Sm2Fe4Co13 (R3m)

The starting structure is Materials Project mp-1219231.

VASP relaxed the atoms and the lattice in PBE, with PBE PAW potentials (Fe_pv, Co, Sm_3), a 520 eV cutoff, Gaussian smearing of 0.1 eV and 4×4×4 k-points along the computed cell's own vectors. The spins are collinear and spin–orbit coupling is left out, so no moment has an orbital part. An atom's moment is the part within a sphere round it, so the atoms' moments needn't add up to the cell's. In a test, such moments on V to Ni lay typically 0.2 to 0.4 μB from measured ordered moments.

Computing times, on virtual CPUs of a shared Intel Xeon server
Method | k-points | Work | Runs | Total CPU time
PBE (VASP) | 4×4×4 | 1 cell of 19 atoms, relaxed | 2 | 48 min
A total includes any relaxation, mostly from another method's geometry, and further runs for band edges, spin states, other properties or references, whose cells and meshes can differ.

The 4f electrons of Sm are frozen in the core, as in Sm³⁺, so no computed moment includes theirs. By Hund's rules the free ion has 0.71 μB, from spin and orbit together, and a crystal's field can lower that. The PBE formation energy is against the pure elements, each relaxed by the same method, and has no fitted corrections. In a test on known compounds, such values lay typically 0.05 eV per atom from measured enthalpies, and over 0.18 in one case of ten. It doesn't show whether the crystal is stable against other compounds.

The crystal is trigonal, R3m (No. 160, hexagonal axes), with a = 8.371 Å, c = 12.247 Å. These and the sites are of the conventional cell, and the computed one has 19 atoms.

Element | Site | Position | Spin moment in PBE, without the 4f electrons of Sm (μB)
Fe | 9b | 0.3380, 0.1690, 0.1666 | 2.41
Fe | 3a | 0, 0, 0.0933 | 2.68
Co | 18c | 0.3798, 0.0463, 0.3333 | 1.54
Co | 9b | 0.1657, 0.3314, 0.1781 | 1.54
Co | 9b | 0.0019, 0.5009, 0.1562 | 1.51
Co | 3a | 0, 0, 0.9038 | 1.58
Sm | 3a | 0, 0, 0.6570 | −0.27
Sm | 3a | 0, 0, 0.3433 | −0.27

Property | Method and value
Net spin moment of the 19-atom cell, without the 4f electrons of Sm | PBE gives 28.46 μB
Formation energy | PBE gives −0.076 eV/atom
Volume | PBE gives 13.04 Å³ per atom

In PBE the state given has parallel spins, and no gap or one of under 0.1 eV. Its spins started with sizes of 3 μB on Fe and 2.5 μB on Co. The crystal was relaxed from a start with parallel spins. No other order was tried, so the true one is left open. The relaxation kept the symmetry of the atoms and their starting spins. Any distortions of under 0.02 Å were then averaged out.